Relaxed structures: Sn3PtS7Se

In Sn3PtS7Se, one Se atom in 4 was replaced by P or As. All runs used one cell of 48 atoms, in which the atoms and the lattice relaxed.

P substituting for Se in Sn3PtS7Se (R3m), 1 in 4, spin-polarized, relaxed in r2SCAN:
{"group": "R3m", "cell": {"a": 14.909, "c": 17.59}, "sites": [["P", "3a", 0, 0, 0.1278], ["Pt", "3a", 0, 0, 0.375], ["Pt", "9b", 0.0013, 0.5006, 0.3756], ["S", "3a", 0, 0, 0.6252], ["S", "9b", 0.0759, 0.1518, 0.297], ["S", "9b", 0.09, 0.18, 0.7882], ["S", "9b", 0.1523, 0.0762, 0.4542], ["S", "9b", 0.1669, 0.3338, 0.9585], ["S", "9b", 0.1817, 0.0908, 0.9648], ["S", "18c", 0.0149, 0.2572, 0.6296], ["S", "18c", 0.0889, 0.4074, 0.7876], ["Se", "9b", 0.167, 0.334, 0.4507], ["Sn", "9b", 0.0828, 0.1656, 0.5417], ["Sn", "9b", 0.1686, 0.0843, 0.2075], ["Sn", "18c", 0.0008, 0.2501, 0.8757]]}

P substituting for Se in Sn3PtS7Se (R3m), 1 in 4, spin-polarized, relaxed in PBEsol:
{"group": "R3m", "cell": {"a": 14.804, "c": 17.464}, "sites": [["P", "3a", 0, 0, 0.1243], ["Pt", "3a", 0, 0, 0.3753], ["Pt", "9b", 0.0012, 0.5006, 0.3757], ["S", "3a", 0, 0, 0.6267], ["S", "9b", 0.0764, 0.1528, 0.2983], ["S", "9b", 0.0897, 0.1795, 0.7874], ["S", "9b", 0.153, 0.0765, 0.4535], ["S", "9b", 0.1673, 0.3346, 0.9598], ["S", "9b", 0.1811, 0.0905, 0.9658], ["S", "18c", 0.0142, 0.2569, 0.6307], ["S", "18c", 0.0885, 0.4078, 0.7867], ["Se", "9b", 0.167, 0.334, 0.4488], ["Sn", "9b", 0.0829, 0.1657, 0.5418], ["Sn", "9b", 0.1672, 0.0836, 0.2071], ["Sn", "18c", 0.001, 0.2504, 0.8758]]}

As substituting for Se in Sn3PtS7Se (R3m), 1 in 4, spin-polarized, relaxed in r2SCAN:
{"group": "R3m", "cell": {"a": 14.939, "c": 17.576}, "sites": [["As", "3a", 0, 0, 0.1212], ["Pt", "3a", 0, 0, 0.375], ["Pt", "9b", 0.0019, 0.5009, 0.3758], ["S", "3a", 0, 0, 0.6251], ["S", "9b", 0.0758, 0.1516, 0.297], ["S", "9b", 0.0899, 0.1797, 0.7884], ["S", "9b", 0.1521, 0.076, 0.4542], ["S", "9b", 0.1667, 0.3334, 0.9588], ["S", "9b", 0.1823, 0.0911, 0.9652], ["S", "18c", 0.0151, 0.2572, 0.6296], ["S", "18c", 0.0881, 0.4061, 0.7878], ["Se", "9b", 0.1671, 0.3341, 0.4508], ["Sn", "9b", 0.0828, 0.1656, 0.5417], ["Sn", "9b", 0.17, 0.085, 0.2079], ["Sn", "18c", 0.0005, 0.2498, 0.8758]]}

As substituting for Se in Sn3PtS7Se (R3m), 1 in 4, spin-polarized, relaxed in PBEsol:
{"group": "R3m", "cell": {"a": 14.834, "c": 17.45}, "sites": [["As", "3a", 0, 0, 0.1167], ["Pt", "3a", 0, 0, 0.3753], ["Pt", "9b", 0.0017, 0.5008, 0.376], ["S", "3a", 0, 0, 0.6267], ["S", "9b", 0.0762, 0.1525, 0.2984], ["S", "9b", 0.0896, 0.1793, 0.7876], ["S", "9b", 0.1528, 0.0764, 0.4535], ["S", "9b", 0.1671, 0.3343, 0.96], ["S", "9b", 0.1815, 0.0908, 0.9662], ["S", "18c", 0.0144, 0.2569, 0.6307], ["S", "18c", 0.0878, 0.4067, 0.787], ["Se", "9b", 0.167, 0.334, 0.4489], ["Sn", "9b", 0.0828, 0.1657, 0.5418], ["Sn", "9b", 0.1682, 0.0841, 0.2074], ["Sn", "18c", 0.0007, 0.2502, 0.8759]]}
